Relaxed structures: Ga5AlN5P

The amount of O in Ga5AlN5P was varied, by putting it in place of one N atom (site 1 of 5) in cells of 36 and 12 atoms. In each cell the atoms and the lattice relaxed.

Ga5AlN5P (P3m1), relaxed in PBE (VASP):
{"group": "P3m1", "cell": {"a": 3.299, "c": 16.423}, "sites": [["Al", "1b", "1/3", "2/3", 0.6407], ["Ga", "1b", "1/3", "2/3", 0.0138], ["Ga", "1b", "1/3", "2/3", 0.3297], ["Ga", "1c", "2/3", "1/3", 0.1719], ["Ga", "1c", "2/3", "1/3", 0.4876], ["Ga", "1c", "2/3", "1/3", 0.8564], ["N", "1b", "1/3", "2/3", 0.1343], ["N", "1b", "1/3", "2/3", 0.4512], ["N", "1c", "2/3", "1/3", 0.2929], ["N", "1c", "2/3", "1/3", 0.6095], ["N", "1c", "2/3", "1/3", 0.976], ["P", "1b", "1/3", "2/3", 0.7859]]}

Ga5AlN5P (P3m1), relaxed in r2SCAN (VASP):
{"group": "P3m1", "cell": {"a": 3.272, "c": 16.249}, "sites": [["Al", "1b", "1/3", "2/3", 0.6407], ["Ga", "1b", "1/3", "2/3", 0.0138], ["Ga", "1b", "1/3", "2/3", 0.3293], ["Ga", "1c", "2/3", "1/3", 0.1717], ["Ga", "1c", "2/3", "1/3", 0.4871], ["Ga", "1c", "2/3", "1/3", 0.8566], ["N", "1b", "1/3", "2/3", 0.1346], ["N", "1b", "1/3", "2/3", 0.4509], ["N", "1c", "2/3", "1/3", 0.2928], ["N", "1c", "2/3", "1/3", 0.6093], ["N", "1c", "2/3", "1/3", 0.9765], ["P", "1b", "1/3", "2/3", 0.7866]]}

O substituting for N (site 1 of 5) in Ga5AlN5P (P3m1), 6.67% O, relaxed in PBE (VASP):
{"group": "P31m", "cell": {"a": 5.744, "c": 16.462}, "sites": [["Al", "3c", 0, 0.667, 0.6421], ["Ga", "1a", 0, 0, 0.1662], ["Ga", "1a", 0, 0, 0.4887], ["Ga", "1a", 0, 0, 0.8561], ["Ga", "2b", "1/3", "2/3", 0.1704], ["Ga", "2b", "1/3", "2/3", 0.4896], ["Ga", "2b", "1/3", "2/3", 0.8556], ["Ga", "3c", 0, 0.6544, 0.3315], ["Ga", "3c", 0, 0.666, 0.012], ["N", "1a", 0, 0, 0.6098], ["N", "1a", 0, 0, 0.9762], ["N", "2b", "1/3", "2/3", 0.292], ["N", "2b", "1/3", "2/3", 0.6105], ["N", "2b", "1/3", "2/3", 0.9757], ["N", "3c", 0, 0.6667, 0.134], ["N", "3c", 0, 0.6669, 0.4515], ["O", "1a", 0, 0, 0.2921], ["P", "3c", 0, 0.6671, 0.7866]]}

O substituting for N (site 1 of 5) in Ga5AlN5P (P3m1), 20% O, relaxed in PBE (VASP):
12
Lattice="3.3326 0 0 -1.6663 2.8861 0 0 0 16.6227" pbc="T T T"
Ga 0 1.924 0.161
N 0 1.924 2.166
Ga 1.666 0.962 2.737
O 1.666 0.962 4.75
Ga 0 1.924 5.568
N 0 1.924 7.608
Ga 1.666 0.962 8.2
N 1.666 0.962 10.199
Al 0 1.924 10.693
P 0 1.924 13.085
Ga 1.666 0.962 14.217
N 1.666 0.962 16.197

O substituting for N (site 1 of 5) in Ga5AlN5P (P3m1), 20% O, relaxed in r2SCAN (VASP):
12
Lattice="3.3097 0 0 -1.6548 2.8662 0 0 0 16.3572" pbc="T T T"
Ga 0 1.911 0.163
N 0 1.911 2.153
Ga 1.655 0.955 2.701
O 1.655 0.955 4.695
Ga 0 1.911 5.456
N 0 1.911 7.455
Ga 1.655 0.955 8.049
N 1.655 0.955 10.02
Al 0 1.911 10.527
P 0 1.911 12.892
Ga 1.655 0.955 13.987
N 1.655 0.955 15.956
